Relaxed structures: AuCuI2

Films of AuCuI2 with (11-20) faces were cut to different thicknesses. Each has the bulk's composition, and bare surfaces. Indices refer to the conventional cell of the ordered crystal (P3m1). The in-plane lattice was held at the bulk's, and all atoms relaxed.

AuCuI2 (P3m1), relaxed in PBE (Quantum ESPRESSO):
{"group": "P3m1", "cell": {"a": 4.422, "c": 7.382}, "sites": [["Au", "1c", "2/3", "1/3", 0.3602], ["Cu", "1a", 0, 0, 0.8783], ["I", "1a", 0, 0, 0.5236], ["I", "1c", "2/3", "1/3", 0.988]]}

The (11-20) surface of AuCuI2 (P3m1), 4.4 Å film, relaxed in PBE (Quantum ESPRESSO):
8
Lattice="7.382 0 0 0 7.6576 0 0 0 15.2234" pbc="T T F"
I 3.417 3.916 6.24
I 7.331 6.272 6.476
Cu 1.091 4.107 7.217
Au 4.771 6.125 7.33
Au 4.771 2.296 7.894
Cu 1.091 0.279 8.007
I 7.331 2.443 8.747
I 3.417 0.087 8.984

The (11-20) surface of AuCuI2 (P3m1), 6.7 Å film, relaxed in PBE (Quantum ESPRESSO):
12
Lattice="7.382 0 0 0 7.6576 0 0 0 17.4467" pbc="T T F"
I 3.361 3.734 6.276
I 7.36 6.461 6.419
Au 4.826 5.885 7.179
Cu 1.131 4.375 7.37
I 3.446 0.104 8.723
I 7.304 2.562 8.723
Au 4.643 3.292 8.723
Cu 1.08 6.734 8.723
Cu 1.131 4.375 10.077
Au 4.826 5.885 10.268
I 7.36 6.461 11.028
I 3.361 3.734 11.17

The (11-20) surface of AuCuI2 (P3m1), 8.9 Å film, relaxed in PBE (Quantum ESPRESSO):
16
Lattice="7.382 0 0 0 7.6576 0 0 0 19.6701" pbc="T T F"
I 3.649 3.435 5.71
Au 5.808 4.825 6.085
I 0.495 6.391 6.267
Cu 0.7 4.27 7.575
Au 3.277 3.773 8.29
I 3.598 0.194 8.766
I 7.117 2.351 8.884
Cu 1.193 0.287 9.559
Cu 1.193 4.116 10.111
I 7.117 6.18 10.786
I 3.598 4.022 10.904
Au 3.277 7.602 11.38
Cu 0.7 0.441 12.095
I 0.495 2.563 13.404
Au 5.808 0.996 13.585
I 3.649 7.264 13.96
